Relaxed structures: PtTe

In strained PtTe, one Te atom in 14 was replaced by P, Br or Sb. All runs used one cell of 28 atoms, in which the atoms and the lattice normal to the strained plane relaxed.

P substituting for Te in PtTe (R-3m), under +1% of biaxial strain in the (0001) plane, 1 in 14, relaxed in PBEsol (VASP):
{"group": "R3", "cell": {"a": 10.589, "c": 19.554}, "sites": [["P", "3a", 0, 0, 0.7909], ["Pt", "3a", 0, 0, 0.2256], ["Pt", "3a", 0, 0, 0.4863], ["Pt", "9b", 0.0467, 0.8093, 0.8933], ["Pt", "9b", 0.0495, 0.8103, 0.1532], ["Pt", "9b", 0.1395, 0.4289, 0.2252], ["Pt", "9b", 0.1493, 0.4369, 0.4839], ["Te", "3a", 0, 0, 0.9579], ["Te", "9b", 0.0441, 0.8076, 0.6207], ["Te", "9b", 0.0488, 0.8094, 0.4243], ["Te", "9b", 0.143, 0.4286, 0.9543], ["Te", "9b", 0.144, 0.4267, 0.7581]]}

Br substituting for Te in PtTe (R-3m), under +1% of biaxial strain in the (0001) plane, 1 in 14, relaxed in PBEsol (VASP):
{"group": "R3", "cell": {"a": 10.589, "c": 19.581}, "sites": [["Br", "3a", 0, 0, 0.7576], ["Pt", "3a", 0, 0, 0.2269], ["Pt", "3a", 0, 0, 0.487], ["Pt", "9b", 0.0483, 0.8071, 0.894], ["Pt", "9b", 0.0487, 0.8104, 0.1537], ["Pt", "9b", 0.1388, 0.4288, 0.2261], ["Pt", "9b", 0.1439, 0.4297, 0.4886], ["Te", "3a", 0, 0, 0.9526], ["Te", "9b", 0.0413, 0.8063, 0.6212], ["Te", "9b", 0.0485, 0.8099, 0.426], ["Te", "9b", 0.1428, 0.4274, 0.7597], ["Te", "9b", 0.144, 0.4294, 0.956]]}

Sb substituting for Te in PtTe (R-3m), under +1% of biaxial strain in the (0001) plane, 1 in 14, relaxed in PBEsol (VASP):
{"group": "R3", "cell": {"a": 10.589, "c": 19.547}, "sites": [["Pt", "3a", 0, 0, 0.2262], ["Pt", "3a", 0, 0, 0.4886], ["Pt", "9b", 0.0461, 0.808, 0.8925], ["Pt", "9b", 0.0492, 0.8107, 0.1535], ["Pt", "9b", 0.1404, 0.4271, 0.4873], ["Pt", "9b", 0.1451, 0.4283, 0.2281], ["Sb", "3a", 0, 0, 0.7605], ["Te", "3a", 0, 0, 0.9529], ["Te", "9b", 0.0485, 0.8102, 0.4261], ["Te", "9b", 0.0492, 0.8118, 0.6233], ["Te", "9b", 0.1436, 0.4287, 0.9549], ["Te", "9b", 0.1438, 0.4277, 0.7583]]}
